Relaxed structures: Ga3P2Sb

In Ga3P2Sb, every Sb atom was replaced by N or Bi. Each began in the structure of Ga3P2Sb, and the atoms and the lattice relaxed within its symmetry.

Ga3P2Sb (P3m1), relaxed in r2SCAN (our DFT code):
{"group": "P3m1", "cell": {"a": 4.014, "c": 9.872}, "sites": [["Ga", "1a", 0, 0, 0.6858], ["Ga", "1b", "1/3", "2/3", 0.0001], ["Ga", "1c", "2/3", "1/3", 0.312], ["P", "1b", "1/3", "2/3", 0.7599], ["P", "1c", "2/3", "1/3", 0.074], ["Sb", "1a", 0, 0, 0.4182]]}

Ga3P2Sb (P3m1), relaxed in PBEsol+D3(BJ) (VASP):
{"group": "P3m1", "cell": {"a": 3.961, "c": 9.757}, "sites": [["Ga", "1a", 0, 0, 0.687], ["Ga", "1b", "1/3", "2/3", 0.0001], ["Ga", "1c", "2/3", "1/3", 0.3107], ["P", "1b", "1/3", "2/3", 0.7596], ["P", "1c", "2/3", "1/3", 0.0729], ["Sb", "1a", 0, 0, 0.4196]]}

Ga3P2Sb (P3m1), relaxed in vdW-DF (SIESTA):
{"group": "P3m1", "cell": {"a": 4.155, "c": 10.201}, "sites": [["Ga", "1a", 0, 0, 0.6858], ["Ga", "1b", "1/3", "2/3", 0], ["Ga", "1c", "2/3", "1/3", 0.3122], ["P", "1b", "1/3", "2/3", 0.7601], ["P", "1c", "2/3", "1/3", 0.0743], ["Sb", "1a", 0, 0, 0.4176]]}

Ga3P2N (P3m1), relaxed in r2SCAN (our DFT code):
{"group": "P3m1", "cell": {"a": 3.648, "c": 8.951}, "sites": [["Ga", "1a", 0, 0, 0.6375], ["Ga", "1b", "1/3", "2/3", 0.9988], ["Ga", "1c", "2/3", "1/3", 0.3593], ["N", "1a", 0, 0, 0.4193], ["P", "1b", "1/3", "2/3", 0.738], ["P", "1c", "2/3", "1/3", 0.0971]]}

Ga3P2N (P3m1), relaxed in PBEsol+D3(BJ) (VASP):
{"group": "P3m1", "cell": {"a": 3.606, "c": 8.883}, "sites": [["Ga", "1a", 0, 0, 0.6369], ["Ga", "1b", "1/3", "2/3", 0.9985], ["Ga", "1c", "2/3", "1/3", 0.3599], ["N", "1a", 0, 0, 0.418], ["P", "1b", "1/3", "2/3", 0.7387], ["P", "1c", "2/3", "1/3", 0.098]]}

Ga3P2N (P3m1), relaxed in vdW-DF (SIESTA):
{"group": "P3m1", "cell": {"a": 3.773, "c": 9.206}, "sites": [["Ga", "1a", 0, 0, 0.6392], ["Ga", "1b", "1/3", "2/3", 0.999], ["Ga", "1c", "2/3", "1/3", 0.3585], ["N", "1a", 0, 0, 0.4203], ["P", "1b", "1/3", "2/3", 0.7376], ["P", "1c", "2/3", "1/3", 0.0955]]}

Ga3P2Bi (P3m1), relaxed in r2SCAN (our DFT code):
{"group": "P3m1", "cell": {"a": 4.052, "c": 10.043}, "sites": [["Bi", "1a", 0, 0, 0.4202], ["Ga", "1a", 0, 0, 0.6924], ["Ga", "1b", "1/3", "2/3", 0.9996], ["Ga", "1c", "2/3", "1/3", 0.3042], ["P", "1b", "1/3", "2/3", 0.7628], ["P", "1c", "2/3", "1/3", 0.0708]]}

Ga3P2Bi (P3m1), relaxed in PBEsol (our DFT code):
{"group": "P3m1", "cell": {"a": 4.027, "c": 10.086}, "sites": [["Bi", "1a", 0, 0, 0.4222], ["Ga", "1a", 0, 0, 0.6944], ["Ga", "1b", "1/3", "2/3", 0.9989], ["Ga", "1c", "2/3", "1/3", 0.3014], ["P", "1b", "1/3", "2/3", 0.7635], ["P", "1c", "2/3", "1/3", 0.0696]]}

Ga3P2Bi (P3m1), relaxed in PBEsol+D3(BJ) (VASP):
{"group": "P3m1", "cell": {"a": 3.98, "c": 9.981}, "sites": [["Bi", "1a", 0, 0, 0.4232], ["Ga", "1a", 0, 0, 0.6947], ["Ga", "1b", "1/3", "2/3", 0.9989], ["Ga", "1c", "2/3", "1/3", 0.301], ["P", "1b", "1/3", "2/3", 0.7631], ["P", "1c", "2/3", "1/3", 0.069]]}

Ga3P2Bi (P3m1), relaxed in vdW-DF (SIESTA):
{"group": "P3m1", "cell": {"a": 4.196, "c": 10.465}, "sites": [["Bi", "1a", 0, 0, 0.4208], ["Ga", "1a", 0, 0, 0.6944], ["Ga", "1b", "1/3", "2/3", 0.9988], ["Ga", "1c", "2/3", "1/3", 0.3019], ["P", "1b", "1/3", "2/3", 0.7639], ["P", "1c", "2/3", "1/3", 0.0703]]}

Ga3P2Bi (P3m1), held on the lattice of Ga3P2Sb, relaxed in r2SCAN (our DFT code):
{"group": "P3m1", "cell": {"a": 4.014, "c": 9.872}, "sites": [["Bi", "1a", 0, 0, 0.4207], ["Ga", "1a", 0, 0, 0.6928], ["Ga", "1b", "1/3", "2/3", 0], ["Ga", "1c", "2/3", "1/3", 0.3046], ["P", "1b", "1/3", "2/3", 0.7619], ["P", "1c", "2/3", "1/3", 0.07]]}

Ga3P2Bi (P3m1), held on the lattice of Ga3P2Sb, relaxed in PBEsol (our DFT code):
{"group": "P3m1", "cell": {"a": 4.003, "c": 9.845}, "sites": [["Bi", "1a", 0, 0, 0.4223], ["Ga", "1a", 0, 0, 0.6953], ["Ga", "1b", "1/3", "2/3", 0.9998], ["Ga", "1c", "2/3", "1/3", 0.3026], ["P", "1b", "1/3", "2/3", 0.7617], ["P", "1c", "2/3", "1/3", 0.0682]]}

Ga3P2Bi (P3m1), held on the lattice of Ga3P2Sb, relaxed in PBEsol+D3(BJ) (VASP):
{"group": "P3m1", "cell": {"a": 3.963, "c": 9.753}, "sites": [["Bi", "1a", 0, 0, 0.4233], ["Ga", "1a", 0, 0, 0.6962], ["Ga", "1b", "1/3", "2/3", 0.9999], ["Ga", "1c", "2/3", "1/3", 0.3019], ["P", "1b", "1/3", "2/3", 0.7614], ["P", "1c", "2/3", "1/3", 0.0673]]}

Ga3P2Bi (P3m1), held on the lattice of Ga3P2Sb, relaxed in vdW-DF (SIESTA):
{"group": "P3m1", "cell": {"a": 4.155, "c": 10.199}, "sites": [["Bi", "1a", 0, 0, 0.4211], ["Ga", "1a", 0, 0, 0.695], ["Ga", "1b", "1/3", "2/3", 0.9993], ["Ga", "1c", "2/3", "1/3", 0.3032], ["P", "1b", "1/3", "2/3", 0.7622], ["P", "1c", "2/3", "1/3", 0.0691]]}
